Orthorhombic Zn2GaAl from first principles

The starting structure is a calculated one from the Alexandria database (agm003615498).

Method
Our DFT code relaxed the cell in PBEsol, with our DFT code's soft PAW datasets, plane waves to 420 eV, Gaussian smearing of 0.1 eV. A copy was also relaxed with the machine-learned potential MACE-MPA-0.

Computing times, on virtual CPUs of a shared AMD EPYC server
Method | k-points | One run
PBEsol (our DFT code) | 9×9×5 | 33 s on 1 CPU
MS-PBEl (VASP) | 9×9×5 | not given
r2SCAN (VASP) | 9×9×5 | not given
HSE06 (our DFT code) | 7×7×4 | 42 s on 4 CPUs
HISS (our DFT code) | 7×7×4 | 42 s on 4 CPUs
MACE-MPA-0 | n/a | under 1 s on 1 CPU
One run is the wall time to compute the 8-atom cell from scratch, at fixed geometry with those k-points, plus any analysis of its bands, orbitals and charges, which differs between methods.

PBEsol: This metal's shear constants change too much with the k-mesh or smearing to give. The density of states is a broadened average over interpolated bands, and can be 20% or more from the value at the Fermi level itself.

Structure
data_Zn2GaAl
_symmetry_space_group_name_H-M 'Pmma'
_symmetry_Int_Tables_number 51
_cell_length_a 3.97
_cell_length_b 3.968
_cell_length_c 7.814
_cell_angle_alpha 90
_cell_angle_beta 90
_cell_angle_gamma 90
loop_
_atom_site_label
_atom_site_fract_x
_atom_site_fract_y
_atom_site_fract_z
Al1 0.25 0.5 0.6322
Zn1 0.75 0 0.1168
Zn2 0.25 0.5 0.1139
Ga1 0.25 0 0.3622

Stability
At 0 K, MACE-MPA-0 finds no imaginary vibration in a supercell of 32 atoms. In PBEsol it is unstable against its elements.

Properties
Formation energy (eV/atom): PBEsol gives 0.022, MACE-MPA-0 gives 0.028
Volume per atom (Å³): PBEsol gives 15.39, MACE-MPA-0 gives 16.38
Bulk modulus (GPa): PBEsol gives 79, MACE-MPA-0 gives 70
Density of states at E_F (states/eV per atom): PBEsol gives 0.30
Highest phonon at Γ (cm⁻¹): PBEsol gives 242, MACE-MPA-0 gives 195

It has no band gap in PBEsol. It has none in HSE06 or HISS either.